Relaxed structures: Au

The amount of In in Au was varied, by putting it in place of one Au atom in cells of 27, 16 and 8 atoms. In each cell the atoms and the lattice relaxed.

In substituting for Au in Au (Fm-3m), 3.7% In, relaxed in LDA (Quantum ESPRESSO):
{"group": "Fm-3m", "cell": {"a": 12.16}, "sites": [["Au", "24e", 0, 0, 0.3338], ["Au", "32f", 0.1667, 0.1667, 0.3333], ["Au", "48h", 0, 0.1669, 0.1669], ["In", "4a", 0, 0, 0]]}

In substituting for Au in Au (Fm-3m), 6.25% In, relaxed in LDA (Quantum ESPRESSO):
{"group": "Im-3m", "cell": {"a": 8.121}, "sites": [["Au", "6b", 0, 0, 0.5], ["Au", "24h", 0, 0.2503, 0.2503], ["In", "2a", 0, 0, 0]]}

In substituting for Au in Au (Fm-3m), 12.5% In, relaxed in LDA (Quantum ESPRESSO):
{"group": "Fm-3m", "cell": {"a": 8.157}, "sites": [["Au", "4b", 0, 0, 0.5], ["Au", "24d", 0, 0.25, 0.25], ["In", "4a", 0, 0, 0]]}
